Pt2Pd3IrSi3 (Pm)

Pt2Pd3IrSi3 was derived from Pt2Pd3NiSi3 (Pm; itself made from Pt2Si by substitution) by replacing Ni by Ir.

Method
Structure relaxed by PBEsol in the program VASP. Relaxed separately: the machine-learned potential PET-OMat-S.

Computing times, on virtual CPUs of a shared server
Method | k-points | One run
PBEsol (VASP) | 6×10×6 | 3.6 min on 2 CPUs
r2SCAN+rVV10 (VASP) | 6×10×6 | 7.6 min on 8 CPUs
PET-OMat-S | n/a | under 1 s on 1 CPU
One run is the wall time to compute the 9-atom cell from scratch, at fixed geometry with those k-points, plus any analysis of its bands, orbitals and charges, which differs between methods.

The density of states is a broadened average over interpolated bands, and can be 20% or more from the value at the Fermi level itself.

Structure
The crystal is monoclinic (Pm). Its primitive cell in extended XYZ format, in Å:
9
Lattice="6.834 0 -0.0272 0 3.6665 0 -3.4318 0 5.1301" pbc="T T T"
Si -0.148 0 3.592
Si 3.281 0 1.52
Si -3.407 1.833 5.128
Ir -0.845 1.833 5.112
Pd -1.146 1.833 2.163
Pd 0.81 0 1.455
Pd 1.644 0 5.11
Pt 2.301 1.833 2.906
Pt 4.256 0 3.686

Stability
At 0 K, PET-OMat-S finds no imaginary vibration in a supercell of 72 atoms.

Properties
Property | Method and value
Formation energy (eV/atom) | PBEsol gives −0.659, PET-OMat-S gives −0.613
Volume per atom (Å³) | PBEsol gives 14.24, PET-OMat-S gives 14.67
Bulk modulus (GPa) | PET-OMat-S gives 167
Density of states at E_F (states/eV per atom) | PBEsol gives 0.25

It has no band gap in PBEsol.